Relaxed structures: Hf2Cu

In Hf2Cu, every Cu atom was replaced by Zn or Ag. Each began in the structure of Hf2Cu, and the atoms and the lattice relaxed within its symmetry.

Hf2Zn (I4/mmm), relaxed in PBE (CP2K):
{"group": "I4/mmm", "cell": {"a": 3.248, "c": 11.311}, "sites": [["Hf", "4e", 0, 0, 0.341], ["Zn", "2a", 0, 0, 0]]}

Hf2Ag (I4/mmm), held on the lattice of Hf2Cu, relaxed in PBEsol (VASP):
{"group": "I4/mmm", "cell": {"a": 3.135, "c": 10.997}, "sites": [["Ag", "2a", 0, 0, 0], ["Hf", "4e", 0, 0, 0.3369]]}

Hf2Ag (I4/mmm), held on the lattice of Hf2Cu, relaxed in PBE (CP2K):
{"group": "I4/mmm", "cell": {"a": 3.18, "c": 11.199}, "sites": [["Ag", "2a", 0, 0, 0], ["Hf", "4e", 0, 0, 0.3367]]}
